Tetragonal W2Pt from first principles

W2Pt was modelled from W2Co (I4/mcm) by replacing Co by Pt.

How was it computed?
We optimised the atoms and lattice with plane-wave r2SCAN in our DFT code, keeping the symmetry. For comparison we relaxed it with the hybrid HSE06 (our DFT code), PBEsol (our DFT code) and the machine-learned potential MACE-MPA-0.

Computing times, on virtual CPUs of a shared AMD EPYC server
Method | k-points | One run
r2SCAN (our DFT code) | 9×9×9 | 42 s on 1 CPU
PBEsol (our DFT code) | 9×9×9 | 25 s on 1 CPU
revTPSS (VASP) | 9×9×9 | not given
HSE06 (our DFT code) | 7×7×7 | 40 s on 4 CPUs
MACE-MPA-0 | n/a | under 1 s on 1 CPU
One run is the wall time to compute the 6-atom cell from scratch, at fixed geometry with those k-points, plus any analysis of its bands, orbitals and charges, which differs between methods.

HSE06 tends to make a metal's bands too wide and its moments too large, so a GGA is often nearer to measurement. The density of states is a broadened average over interpolated bands, and can be 20% or more from the value at the Fermi level itself.

Where are the atoms?
data_W2Pt
_symmetry_space_group_name_H-M 'I4/mcm'
_symmetry_Int_Tables_number 140
_cell_length_a 6.211
_cell_length_b 6.211
_cell_length_c 5.072
_cell_angle_alpha 90
_cell_angle_beta 90
_cell_angle_gamma 90
loop_
_atom_site_label
_atom_site_fract_x
_atom_site_fract_y
_atom_site_fract_z
Pt1 0 0 0.25
W1 0.14 0.36 0

What does the calculation predict?
Property | r2SCAN | HSE06 | PBEsol | MACE-MPA-0
Formation energy (eV/atom) | 0.136 | 0.120 | 0.115 | 0.151
Volume per atom (Å³) | 16.31 | 16.18 | 16.08 | 16.05
Bulk modulus (GPa) | n/a | 303 | 303 | n/a
Density of states at E_F (states/eV per atom) | 0.58 | 0.41 | 0.64 | n/a
Shear modulus (GPa) | n/a | n/a | 83 | n/a
Debye temperature from elasticity (K) | n/a | n/a | 276 | n/a
Highest phonon at Γ (cm⁻¹) | 279 | 286 | 281 | 220

It has no band gap in r2SCAN, and the states at the Fermi level are mainly W d. It has none in HSE06 either. The force field EAM disagrees on the shear modulus, giving 118 GPa.

What is known of its stability?
At 0 K, r2SCAN finds no imaginary vibration at the zone centre, though MACE-MPA-0 finds it unstable against strain. In r2SCAN it is unstable against its elements.